WMoPt2 (P4/mmm)

WMoPt2 was derived from WMoRh2 (P4/mmm) by replacing Rh by Pt.

The geometry is from r2SCAN (our DFT code, 500 eV cutoff) under symmetry constraints. Values from the hybrid HSE06 (our DFT code) follow a separate relaxation.

Computing times, on virtual CPUs of a shared AMD EPYC server
Method | k-points | One run
r2SCAN (our DFT code) | 15×15×5 | 36 s on 1 CPU
SCAN (VASP) | 15×15×5 | not given
HSE06 (our DFT code) | 12×12×4 | 33 s on 4 CPUs
PBEsol+DMFT (w2dynamics) | 20×20×6 | not given
One run is the wall time to compute the 4-atom cell from scratch, at fixed geometry with those k-points, plus any analysis of its bands, orbitals and charges, which differs between methods. DMFT's k-points and times are for primitive cells, which can have fewer atoms, and one run covers its bands and all the iterations of its loop.

The plasma energy is the unscreened one, from the bands' slopes on the Fermi surface, which was sampled on a fine grid of its own, and not on the k-mesh. It is not the plasmon's energy, which is shifted by transitions between bands. Among metals that have been measured, Drude fits to optical data mostly come within 10% of such values for simple and noble metals. They are up to about 40% lower for transition metals and their compounds, and lower still for strongly correlated ones. The mean over directions is a root mean square. Spin-orbit coupling can matter with Pt and W: in tests on metals with 5d elements, it lowered the plasma energy by 5% typically and 17% at most. The product ρλ of resistivity and mean free path follows from the Fermi surface alone, which was sampled on a fine grid of its own, and not on the k-mesh. It assumes one mean free path λ for all electrons, and gives neither ρ nor λ by itself. The smaller it is, the less resistivity a thin film's or wire's surfaces add. As a guide to real films it is rough: among metals that have been measured, fits to resistivity against thickness match it for some, and are larger for most, at times tenfold. The mean over directions is a harmonic one. Spin-orbit coupling can matter with Pt and W: in tests on W and Pt, it raised ρλ by 10 to 25%. HSE06 tends to make a metal's bands too wide and its moments too large, so a GGA is often nearer to measurement.

The crystal is tetragonal (P4/mmm). Its primitive cell in JSON:
{"lattice_angstrom": [[2.7169, 0.0, 0.0], [0.0, 2.7169, 0.0], [0.0, 0.0, 8.2555]], "species": ["Mo", "Pt", "Pt", "W"], "fractional": [[0.0, 0.0, 0.5], [0.5, 0.5, 0.248], [0.5, 0.5, 0.752], [0.0, 0.0, 0.0]]}

At 0 K, r2SCAN finds no imaginary vibration at the zone centre, though PBEsol in our DFT code finds an imaginary vibration in a supercell of 288 atoms, which may only come from too few k-points.

Property | r2SCAN | HSE06
Formation energy (eV/atom) | −0.217 | −0.236
Volume per atom (Å³) | 15.23 | 15.05
Drude plasma energy (mean over directions), in eV | 6.27 | n/a
Resistivity times mean free path, ρλ (mean over directions), in 10⁻¹⁶ Ω m² | 7.94 | n/a

It has no band gap in r2SCAN, and the states at the Fermi level are mainly Mo d, Pt d and W d. It has none in HSE06 either. Dynamical mean-field theory (PBEsol+DMFT in w2dynamics; U = 3.2 eV and J = 0.53 eV on Mo d) describes the paramagnet at 600 K. Such results depend on U and J. The paramagnet is a Fermi liquid. It has a mass enhancement of 1.1 and no large unscreened d moment.